Relaxed structures: Sr2V2O7

Films of Sr2V2O7 with (110) faces were cut to different thicknesses. Each has the bulk's composition, and bare surfaces. Indices refer to the conventional cell of the ordered crystal (C2/m). The in-plane lattice was held at the bulk's, and all atoms relaxed.

The (110) surface of Sr2V2O7 (C2/m), 5.9 Å film, relaxed in HSE06:
11
Lattice="5.0107 -0.0032 0 -0.7571 6.1305 0 0 0 17.513" pbc="T T F"
O 2.601 4.798 6.532
O 0.868 2.664 6.564
Sr 4.294 0.873 7.044
V 1.866 3.64 7.464
O 2.998 2.572 8.196
O 0.996 4.517 8.756
O 4.762 0.329 9.317
V 0.126 5.395 10.049
Sr 3.466 2.028 10.469
O 1.881 0.24 10.949
O 4.402 4.233 10.981

The (110) surface of Sr2V2O7 (C2/m), 5.9 Å film, relaxed in PBEsol:
11
Lattice="4.9855 0.0001 0 -0.7493 6.092 0 0 0 17.513" pbc="T T F"
O 2.6 4.775 6.508
O 0.909 2.577 6.579
Sr 4.246 0.876 7.036
V 1.882 3.612 7.474
O 3.054 2.589 8.226
O 0.994 4.49 8.756
O 4.669 0.299 9.287
V 0.106 5.368 10.039
Sr 3.476 2.012 10.477
O 1.828 0.311 10.934
O 4.374 4.205 11.005

The (110) surface of Sr2V2O7 (C2/m), 5.9 Å film, relaxed in r2SCAN:
11
Lattice="4.9927 0.0027 0 -0.7472 6.1239 0 0 0 17.513" pbc="T T F"
O 2.583 4.769 6.486
O 1.023 2.472 6.659
Sr 4.161 0.909 6.99
V 1.922 3.622 7.507
O 3.152 2.705 8.286
O 0.998 4.514 8.756
O 4.583 0.202 9.227
V 0.073 5.407 10.006
Sr 3.575 1.998 10.523
O 1.719 0.432 10.854
O 4.405 4.262 11.026

The (110) surface of Sr2V2O7 (C2/m), 11.8 Å film, relaxed in HSE06:
22
Lattice="5.0107 -0.0032 0 -0.7571 6.1305 0 0 0 23.3905" pbc="T T F"
O 0.787 2.454 6.559
O 2.192 4.809 6.793
Sr 4.109 0.787 7.09
V 1.636 3.453 7.578
O 2.91 2.532 8.219
O 0.609 3.995 8.968
O 0.048 0.402 9.25
V 0.205 5.358 10.052
Sr 3.754 2.208 10.534
O 1.552 6.087 10.709
O 4.322 4.616 11.259
O 1.929 2.803 12.131
O 4.699 1.333 12.682
Sr 2.497 5.212 12.856
V 1.035 2.065 13.338
O 1.949 0.891 14.141
O 0.631 3.427 14.423
O 3.341 4.888 15.172
V -0.396 3.97 15.813
Sr 2.899 0.502 16.3
O 4.058 2.611 16.597
O 0.453 4.968 16.832

The (110) surface of Sr2V2O7 (C2/m), 11.8 Å film, relaxed in PBEsol:
22
Lattice="4.9855 0.0001 0 -0.7493 6.092 0 0 0 23.3905" pbc="T T F"
O 0.721 2.304 6.621
O 2.065 4.719 6.849
Sr 3.979 0.707 7.162
V 1.543 3.342 7.649
O 2.861 2.469 8.292
O 0.499 3.866 9.043
O 0.024 0.381 9.274
V 0.204 5.301 10.086
Sr 3.813 2.214 10.55
O 1.603 6.032 10.662
O 4.334 4.617 11.371
O 1.89 2.76 12.019
O 4.621 1.345 12.729
Sr 2.411 5.164 12.84
V 1.035 2.077 13.304
O 1.964 0.905 14.116
O 0.74 3.512 14.348
O 3.363 4.909 15.099
V -0.304 4.035 15.742
Sr 2.994 0.578 16.229
O 4.159 2.658 16.541
O 0.517 5.074 16.769

The (110) surface of Sr2V2O7 (C2/m), 11.8 Å film, relaxed in r2SCAN:
22
Lattice="4.9927 0.0027 0 -0.7472 6.1239 0 0 0 23.3905" pbc="T T F"
O 0.73 2.304 6.615
O 2.032 4.742 6.838
Sr 3.961 0.708 7.133
V 1.534 3.357 7.639
O 2.863 2.504 8.28
O 0.492 3.871 9.041
O 0.037 0.371 9.254
V 0.213 5.327 10.072
Sr 3.834 2.227 10.547
O 1.62 6.053 10.628
O 4.362 4.664 11.373
O 1.875 2.756 12.018
O 4.616 1.367 12.762
Sr 2.402 5.193 12.844
V 1.031 2.091 13.318
O 1.955 0.922 14.136
O 0.753 3.546 14.349
O 3.374 4.916 15.11
V -0.29 4.06 15.751
Sr 3.023 0.588 16.258
O 4.205 2.678 16.552
O 0.514 5.114 16.776

The (110) surface of Sr2V2O7 (C2/m), 17.6 Å film, relaxed in HSE06:
33
Lattice="5.0107 -0.0032 0 -0.7571 6.1305 0 0 0 29.2681" pbc="T T F"
O 0.93 2.633 6.451
O 2.458 4.915 6.667
Sr 4.313 0.926 7.029
V 1.817 3.606 7.463
O 3.02 2.615 8.149
O 0.796 4.23 8.811
O 0.077 0.494 9.253
V 0.227 5.41 10.005
Sr 3.562 2.176 10.528
O 1.518 6.116 10.796
O 4.304 4.524 11.081
O 1.944 2.894 12.378
O 4.792 1.207 12.46
Sr 2.693 5.245 12.841
V 0.998 1.916 13.36
O 1.949 0.735 14.076
O 0.244 2.906 14.634
O 3.55 5.073 15.192
V 4.501 3.892 15.909
Sr 2.806 0.563 16.427
O 0.707 4.601 16.808
O 3.554 2.914 16.89
O 1.195 1.284 18.187
O 3.223 5.822 18.473
Sr 1.936 3.632 18.74
V 0.261 0.401 19.263
O 0.411 5.317 20.015
O 4.703 1.578 20.457
O 2.478 3.193 21.119
V 3.682 2.202 21.805
Sr 1.186 4.882 22.239
O 3.04 0.893 22.601
O 4.568 3.175 22.817

The (110) surface of Sr2V2O7 (C2/m), 17.6 Å film, relaxed in PBEsol:
33
Lattice="4.9855 0.0001 0 -0.7493 6.092 0 0 0 29.2681" pbc="T T F"
O 0.922 2.555 6.477
O 2.428 4.875 6.69
Sr 4.279 0.891 7.07
V 1.797 3.551 7.5
O 3.029 2.577 8.189
O 0.767 4.161 8.852
O 0.049 0.484 9.286
V 0.219 5.357 10.046
Sr 3.551 2.152 10.549
O 1.529 6.076 10.827
O 4.276 4.47 11.146
O 1.932 2.86 12.353
O 4.739 1.16 12.464
Sr 2.657 5.185 12.859
V 0.984 1.882 13.357
O 1.946 0.7 14.087
O 0.245 2.888 14.634
O 3.528 5.075 15.182
V 4.491 3.893 15.911
Sr 2.818 0.591 16.409
O 0.736 4.615 16.805
O 3.542 2.915 16.915
O 1.198 1.305 18.122
O 3.197 5.791 18.441
Sr 1.924 3.624 18.719
V 0.27 0.418 19.222
O 0.44 5.291 19.982
O 4.708 1.615 20.416
O 2.446 3.198 21.079
V 3.677 2.224 21.768
Sr 1.195 4.884 22.198
O 3.047 0.9 22.578
O 4.553 3.22 22.791

The (110) surface of Sr2V2O7 (C2/m), 17.6 Å film, relaxed in r2SCAN:
33
Lattice="4.9927 0.0027 0 -0.7472 6.1239 0 0 0 29.2681" pbc="T T F"
O 0.911 2.518 6.461
O 2.344 4.875 6.687
Sr 4.25 0.848 7.024
V 1.765 3.524 7.489
O 3.028 2.58 8.152
O 0.74 4.082 8.873
O 0.053 0.424 9.246
V 0.224 5.344 10.028
Sr 3.582 2.153 10.521
O 1.543 6.077 10.775
O 4.299 4.496 11.16
O 1.921 2.847 12.334
O 4.738 1.158 12.473
Sr 2.638 5.194 12.856
V 0.976 1.884 13.354
O 1.94 0.708 14.086
O 0.246 2.903 14.634
O 3.545 5.101 15.182
V 4.509 3.925 15.914
Sr 2.848 0.615 16.412
O 0.748 4.651 16.795
O 3.564 2.962 16.934
O 1.187 1.313 18.108
O 3.195 5.856 18.494
Sr 1.903 3.656 18.747
V 0.269 0.462 19.24
O 0.439 5.382 20.022
O 4.746 1.727 20.395
O 2.457 3.229 21.116
V 3.72 2.285 21.779
Sr 1.236 4.961 22.244
O 3.141 0.934 22.581
O 4.575 3.291 22.807
